Relaxed structures: CaF2

In CaF2, every Ca atom was replaced by Cd or Ba. Each began in the structure of CaF2, and the atoms and the lattice relaxed within its symmetry.

CaF2 (Fm-3m), relaxed in WC (SIESTA):
{"group": "Fm-3m", "cell": {"a": 5.431}, "sites": [["Ca", "4a", 0, 0, 0], ["F", "8c", 0.25, 0.25, 0.25]]}

CdF2 (Fm-3m), relaxed in LDA (ABINIT):
{"group": "Fm-3m", "cell": {"a": 5.297}, "sites": [["Cd", "4a", 0, 0, 0], ["F", "8c", 0.25, 0.25, 0.25]]}

BaF2 (Fm-3m), relaxed in WC (SIESTA):
{"group": "Fm-3m", "cell": {"a": 6.144}, "sites": [["Ba", "4a", 0, 0, 0], ["F", "8c", 0.25, 0.25, 0.25]]}

CdF2 (Fm-3m), held on the lattice of CaF2, relaxed in WC (SIESTA):
{"group": "Fm-3m", "cell": {"a": 5.431}, "sites": [["Cd", "4a", 0, 0, 0], ["F", "8c", 0.25, 0.25, 0.25]]}
